Computed properties of Mg2TiGa (P4/mmm)

Mg2TiGa was modelled from Mg2TiIn (P4/mmm) by replacing In by Ga.

We optimised the atoms and lattice with plane-wave r2SCAN in VASP, keeping the symmetry. We then ran RPA@r2SCAN (VASP) on the result. For comparison we relaxed it with the hybrid HSE06 (VASP) and PBEsol (VASP).

Computing times, on virtual CPUs of a shared Intel Xeon server
Method | k-points | One run
r2SCAN (VASP) | 9×9×8 | not given
PBEsol (VASP) | 9×9×8 | not given
MS2 (GPAW) | 9×9×8 | 2.4 min on 2 CPUs
HSE03 (VASP) | 8×8×8 | not given
HSE06 (VASP) | 8×8×8 | not given
RPA@r2SCAN (VASP) | n/a | not given
One run is the wall time to compute the 4-atom cell from scratch, at fixed geometry with those k-points, plus any analysis of its bands, orbitals and charges, which differs between methods. HSE03 (VASP) takes its exact exchange from every second k-point along each axis. HSE06 (VASP) takes its exact exchange from every second k-point along each axis. The RPA's time for a cell covers about twenty starts of its program, on the primitive cell and several k-meshes, which count as one run.

The RPA's numerical error is about 5 meV per atom in a crystal with a clear gap and 15 in one without, or at times three times that, so it doesn't resolve smaller differences. HSE06 tends to make a metal's bands too wide and its moments too large, so a GGA is often nearer to measurement. The density of states is a broadened average over interpolated bands, and can be 20% or more from the value at the Fermi level itself.

The crystal is tetragonal (P4/mmm). Its primitive cell in JSON:
{"lattice_angstrom": [[4.0556, 0.0, 0.0], [0.0, 0.0, -4.0556], [0.0, 4.3128, 0.0]], "species": ["Mg", "Mg", "Ti", "Ga"], "fractional": [[0.0, 0.5, 0.5], [0.5, 0.0, 0.5], [0.0, 0.0, 0.0], [0.5, 0.5, 0.0]]}

Formation energy (eV/atom): r2SCAN gives −0.166, HSE06 gives −0.136, PBEsol gives −0.149, RPA@r2SCAN gives −0.164
Volume per atom (Å³): r2SCAN gives 17.73, HSE06 gives 17.74, PBEsol gives 17.52
Bulk modulus (GPa): r2SCAN gives 76, PBEsol gives 75
Density of states at E_F (states/eV per atom): r2SCAN gives 0.55, HSE06 gives 0.38, PBEsol gives 0.59
Shear modulus (GPa): r2SCAN gives 52, PBEsol gives 50
Debye temperature from elasticity (K): r2SCAN gives 463, PBEsol gives 453
Highest phonon at Γ (cm⁻¹): PBEsol gives 338

It has no band gap in r2SCAN, and the states at the Fermi level are mainly Ti d. It has none in HSE03 or HSE06 either.

At 0 K, PBEsol finds no imaginary vibration at the zone centre.